Relaxed structures: SrCo2GeN

One point defect at a time was put into SrCo2GeN: Co vacancy; Co-on-Ge antisite. The perfect cell has 30 atoms. Its lattice was held, and the atoms relaxed.

A neutral Co vacancy in SrCo2GeN (Cmcm), 30-atom cell, spin-polarized, relaxed in r2SCAN (doubtful):
29
Lattice="-3.9139 0 6.7945 5.8709 -5.3812 0 5.8709 5.3812 0" pbc="T T T"
N 5.848 -5.358 0.001
N 3.924 0.016 0
Co 5.84 -3.663 0.405
Co 3.927 1.713 0.412
Ge 3.935 -2.919 1.729
Sr 1.966 -0.574 1.682
Sr 5.918 -0.529 1.669
Sr 9.726 -0.528 1.687
Ge 1.962 2.427 1.736
Ge 5.846 2.474 1.707
Co 5.914 -3.672 3.003
Co 3.908 1.717 3.019
Co 7.798 1.738 3.002
N 0.042 0.021 3.407
N 3.918 0.011 3.399
N 7.792 0.036 3.381
Co -0.011 -1.672 3.794
Co 3.934 -1.694 3.792
Co 1.945 3.715 3.796
Ge 3.911 3.022 5.041
Ge 1.945 -2.456 5.069
Ge 5.891 -2.461 5.077
Sr -1.962 0.556 5.081
Sr 2.055 0.567 5.192
Sr 5.779 0.576 5.191
Co 3.92 -1.919 6.376
Co 0.062 -1.661 6.364
Co 1.893 3.724 6.37
N 3.921 -0.28 6.745

A neutral Co vacancy in SrCo2GeN (Cmcm), 30-atom cell, spin-polarized, relaxed in PBEsol:
29
Lattice="-3.8762 0 6.7714 5.8143 -5.3325 0 5.8143 5.3325 0" pbc="T T T"
N 3.898 0.02 0.002
N 11.602 0.021 0.002
Co 5.799 -3.635 0.394
Co 3.889 1.697 0.401
Ge 3.887 -2.888 1.711
Sr 1.944 -0.566 1.675
Sr 5.852 -0.525 1.676
Sr 9.644 -0.526 1.676
Ge 1.943 2.389 1.746
Ge 5.8 2.456 1.701
Co 5.839 -3.647 3.003
Co 3.872 1.685 3.025
Co 7.735 1.72 2.985
N 0.026 0.017 3.394
N 3.88 0.002 3.394
N 7.726 0.04 3.367
Co -0.006 -1.655 3.773
Co 3.884 -1.678 3.791
Co 1.936 3.693 3.777
Ge 1.911 -2.434 5.054
Ge 5.843 -2.436 5.057
Sr -1.941 0.557 5.059
Ge 3.875 2.997 5.057
Sr 2.018 0.566 5.164
Sr 5.738 0.566 5.157
Co 3.876 -1.9 6.352
Co 0.053 -1.64 6.358
Co 1.884 3.694 6.356
N 3.88 -0.269 6.687

A neutral Co-on-Ge antisite in SrCo2GeN (Cmcm), 30-atom cell, spin-polarized, relaxed in r2SCAN (doubtful):
30
Lattice="-3.9139 0 6.7945 5.8709 -5.3812 0 5.8709 5.3812 0" pbc="T T T"
N 3.898 0.016 0.008
N 7.834 -0.029 0.017
Co 5.882 -3.653 0.404
Co 3.892 1.726 0.423
Co 7.834 1.695 0.417
Ge 3.917 -2.932 1.698
Sr 5.883 -0.573 1.693
Sr 9.772 -0.573 1.705
Sr 1.957 -0.52 1.699
Co 1.957 2.376 1.699
Ge 5.868 2.45 1.699
Co 5.892 -3.655 2.974
Co 3.903 1.728 2.993
Co 7.821 1.695 2.981
N 0.016 0.016 3.389
N 3.901 0.018 3.404
N 7.821 -0.029 3.381
Co -0.007 -1.69 3.802
Co 3.929 -1.693 3.793
Co 1.958 3.628 3.772
Ge 1.957 -2.44 5.07
Ge 5.871 -2.441 5.096
Sr -1.963 0.556 5.088
Sr 1.963 0.556 5.103
Sr 5.871 0.563 5.096
Ge 3.914 2.941 5.122
Co 3.913 -1.753 6.419
Co 0.007 -1.69 6.39
Co 1.942 3.688 6.399
N 1.97 -5.363 6.787

A neutral Co-on-Ge antisite in SrCo2GeN (Cmcm), 30-atom cell, spin-polarized, relaxed in PBEsol:
30
Lattice="-3.8762 0 6.7714 5.8143 -5.3325 0 5.8143 5.3325 0" pbc="T T T"
N 5.811 -5.315 0.001
N 3.884 0.018 0.007
N 7.75 -0.029 0
Co 5.816 -3.633 0.407
Co 3.875 1.699 0.409
Co 7.752 1.663 0.388
Ge 3.853 -2.908 1.691
Sr 5.843 -0.576 1.694
Sr 9.662 -0.576 1.692
Sr 1.938 -0.496 1.693
Co 1.938 2.353 1.693
Ge 5.837 2.425 1.695
Co 5.815 -3.633 2.977
Co 3.875 1.7 2.978
Co 7.753 1.663 2.998
N -0.007 0.018 3.379
N 3.88 0.018 3.384
N 7.755 -0.029 3.386
Co -0.007 -1.665 3.772
Co 3.88 -1.671 3.773
Co 1.944 3.615 3.771
Ge 1.93 -2.417 5.061
Ge 5.814 -2.413 5.079
Sr -1.94 0.554 5.085
Sr 1.94 0.554 5.072
Sr 5.814 0.552 5.079
Ge 3.885 2.916 5.096
Co 0.007 -1.665 6.385
Co 3.871 -1.717 6.386
Co 1.934 3.661 6.384
